Relaxed structures: Hf2Nb2VC5

In Hf2Nb2VC5, one Nb atom in 8 was replaced by Mo or Ta. All runs used one cell of 40 atoms, in which the atoms and the lattice relaxed.

Hf2Nb2VC5 (R-3m), relaxed in r2SCAN+D3(BJ):
{"group": "R-3m", "cell": {"a": 3.174, "c": 38.298}, "sites": [["C", "3a", 0, 0, 0], ["C", "6c", 0, 0, 0.1962], ["C", "6c", 0, 0, 0.4041], ["Hf", "6c", 0, 0, 0.2981], ["Nb", "6c", 0, 0, 0.105], ["V", "3b", 0, 0, 0.5]]}

Mo substituting for Nb in Hf2Nb2VC5 (R-3m), 1 in 8, relaxed in r2SCAN:
{"group": "R3m", "cell": {"a": 6.363, "c": 38.404}, "sites": [["C", "3a", 0, 0, 0.0002], ["C", "3a", 0, 0, 0.1967], ["C", "3a", 0, 0, 0.4042], ["C", "3a", 0, 0, 0.596], ["C", "3a", 0, 0, 0.804], ["C", "9b", 0.0005, 0.5002, 0.5959], ["C", "9b", 0.0018, 0.5009, 0.8036], ["C", "9b", 0.0034, 0.5017, 0.1959], ["C", "9b", 0.1667, 0.3334, 0.3335], ["C", "9b", 0.1671, 0.3342, 0.7377], ["Hf", "3a", 0, 0, 0.2986], ["Hf", "3a", 0, 0, 0.7024], ["Hf", "9b", 0.0004, 0.5002, 0.7021], ["Hf", "9b", 0.1669, 0.3338, 0.6315], ["Mo", "3a", 0, 0, 0.1035], ["Nb", "3a", 0, 0, 0.8931], ["Nb", "9b", 0.0012, 0.5006, 0.1052], ["Nb", "9b", 0.0028, 0.5014, 0.8959], ["V", "3a", 0, 0, 0.5014], ["V", "9b", 0.181, 0.362, 0.832]]}

Mo substituting for Nb in Hf2Nb2VC5 (R-3m), 1 in 8, relaxed in PBEsol:
{"group": "R3m", "cell": {"a": 6.315, "c": 38.147}, "sites": [["C", "3a", 0, 0, 0.1954], ["C", "3a", 0, 0, 0.4043], ["C", "3a", 0, 0, 0.5957], ["C", "3a", 0, 0, 0.8033], ["C", "3a", 0, 0, 0.9998], ["C", "9b", 0.0002, 0.5001, 0.9998], ["C", "9b", 0.0013, 0.5007, 0.5954], ["C", "9b", 0.1671, 0.3341, 0.7376], ["C", "9b", 0.1675, 0.335, 0.5297], ["C", "9b", 0.1678, 0.3355, 0.1378], ["Hf", "3a", 0, 0, 0.2976], ["Hf", "3a", 0, 0, 0.7016], ["Hf", "9b", 0.0004, 0.5002, 0.7019], ["Hf", "9b", 0.1668, 0.3336, 0.6312], ["Mo", "3a", 0, 0, 0.8961], ["Nb", "3a", 0, 0, 0.1066], ["Nb", "9b", 0.1673, 0.3347, 0.2282], ["Nb", "9b", 0.1678, 0.3356, 0.4376], ["V", "3a", 0, 0, 0.4993], ["V", "9b", 0.0267, 0.5133, 0.501]]}

Mo substituting for Nb in Hf2Nb2VC5 (R-3m), 1 in 8, relaxed in r2SCAN+D3(BJ):
{"group": "R3m", "cell": {"a": 6.34, "c": 38.266}, "sites": [["C", "3a", 0, 0, 0.0002], ["C", "3a", 0, 0, 0.1967], ["C", "3a", 0, 0, 0.4042], ["C", "3a", 0, 0, 0.5959], ["C", "3a", 0, 0, 0.8042], ["C", "9b", 0.0006, 0.5003, 0.5959], ["C", "9b", 0.0017, 0.5009, 0.8036], ["C", "9b", 0.003, 0.5015, 0.1958], ["C", "9b", 0.1667, 0.3334, 0.3335], ["C", "9b", 0.1671, 0.3341, 0.7377], ["Hf", "3a", 0, 0, 0.2986], ["Hf", "3a", 0, 0, 0.7024], ["Hf", "9b", 0.0004, 0.5002, 0.7021], ["Hf", "9b", 0.1669, 0.3338, 0.6315], ["Mo", "3a", 0, 0, 0.1036], ["Nb", "3a", 0, 0, 0.8931], ["Nb", "9b", 0.0012, 0.5006, 0.1052], ["Nb", "9b", 0.0026, 0.5013, 0.8958], ["V", "3a", 0, 0, 0.5012], ["V", "9b", 0.1808, 0.3616, 0.8321]]}

Ta substituting for Nb in Hf2Nb2VC5 (R-3m), 1 in 8, relaxed in r2SCAN:
{"group": "R3m", "cell": {"a": 6.372, "c": 38.425}, "sites": [["C", "3a", 0, 0, 0], ["C", "3a", 0, 0, 0.1969], ["C", "3a", 0, 0, 0.404], ["C", "3a", 0, 0, 0.5958], ["C", "3a", 0, 0, 0.8041], ["C", "9b", 0.0001, 0.5, 0], ["C", "9b", 0.0005, 0.5003, 0.4041], ["C", "9b", 0.0009, 0.5005, 0.8036], ["C", "9b", 0.002, 0.501, 0.5958], ["C", "9b", 0.1673, 0.3345, 0.5296], ["Hf", "3a", 0, 0, 0.2982], ["Hf", "3a", 0, 0, 0.7021], ["Hf", "9b", 0.1668, 0.3335, 0.6314], ["Hf", "9b", 0.1668, 0.3336, 0.0351], ["Nb", "3a", 0, 0, 0.1038], ["Nb", "9b", 0.0017, 0.5009, 0.8954], ["Nb", "9b", 0.0018, 0.5009, 0.1054], ["Ta", "3a", 0, 0, 0.8938], ["V", "3a", 0, 0, 0.5005], ["V", "9b", 0.1786, 0.3572, 0.8331]]}

Ta substituting for Nb in Hf2Nb2VC5 (R-3m), 1 in 8, relaxed in r2SCAN+D3(BJ):
{"group": "R3m", "cell": {"a": 6.349, "c": 38.292}, "sites": [["C", "3a", 0, 0, 0], ["C", "3a", 0, 0, 0.1969], ["C", "3a", 0, 0, 0.404], ["C", "3a", 0, 0, 0.5958], ["C", "3a", 0, 0, 0.8042], ["C", "9b", 0, 0.5, 0], ["C", "9b", 0.0006, 0.5003, 0.4042], ["C", "9b", 0.0008, 0.5004, 0.8037], ["C", "9b", 0.002, 0.501, 0.5958], ["C", "9b", 0.1673, 0.3346, 0.5295], ["Hf", "3a", 0, 0, 0.2982], ["Hf", "3a", 0, 0, 0.7021], ["Hf", "9b", 0.1667, 0.3335, 0.6314], ["Hf", "9b", 0.1668, 0.3336, 0.0351], ["Nb", "3a", 0, 0, 0.1038], ["Nb", "9b", 0.0016, 0.5008, 0.8954], ["Nb", "9b", 0.0017, 0.5009, 0.1054], ["Ta", "3a", 0, 0, 0.8939], ["V", "3a", 0, 0, 0.5004], ["V", "9b", 0.1783, 0.3566, 0.8331]]}
